Monoclinic InSc4AlSb6 from first principles

InSc4AlSb6 was built from InGa4AlSb6 (Cm; itself made from GaSb by substitution) by replacing Ga by Sc.

Method
Structure relaxed by PBE in the program VASP. Relaxed separately: the machine-learned potential PET-OMAD-S.

Computing times, on virtual CPUs of a shared server
Method | k-points | One run
PBE (VASP) | 7×7×7 | 4.7 min on 16 CPUs
PET-OMAD-S | n/a | under 1 s on 1 CPU
One run is the wall time to compute the 12-atom cell from scratch, at fixed geometry with those k-points, plus any analysis of its bands, orbitals and charges, which differs between methods.

Structure
The crystal is monoclinic, Cm (No. 8), with a = 15.543 Å, b = 4.596 Å, c = 13.152 Å, β = 115.6°. Its sites are Al 2a (0.6670, 0, 0.3324); Sc 2a (0.9986, 0, 0.0042), 2a (0.6651, 0, 0.8364), 2a (0.0029, 0, 0.4976), 2a (0.3348, 0, 0.1735); In 2a (0.3290, 0, 0.6588); Sb 2a (0.4967, 0, 0.8736), 2a (0.1661, 0, 0.7091), 2a (0.8289, 0, 0.5280), 2a (0.5107, 0, 0.3735), 2a (0.1678, 0, 0.2178), 2a (0.8324, 0, 0.0451). Sc has 4 Sb at 2.84 to 2.90 Å; Al has 4 Sb at 2.71 to 2.75 Å; In has 4 Sb at 2.87 to 2.90 Å.

Stability
At 0 K, PET-OMAD-S finds no imaginary vibration in a supercell of 48 atoms.

Properties
Band gap (eV): PBE gives 0.89
Formation energy (eV/atom): PBE gives −0.315, PET-OMAD-S gives −0.265
Volume per atom (Å³): PBE gives 35.31, PET-OMAD-S gives 33.67
Bulk modulus (GPa): PET-OMAD-S gives 45
Harmonic-mean electron mass (m_e): PBE gives 0.606
Harmonic-mean hole mass (m_e): PBE gives 0.80

In PBE the gap is direct; the valence edge is mainly Sb p and Sc d; the conduction edge is mainly Sc d.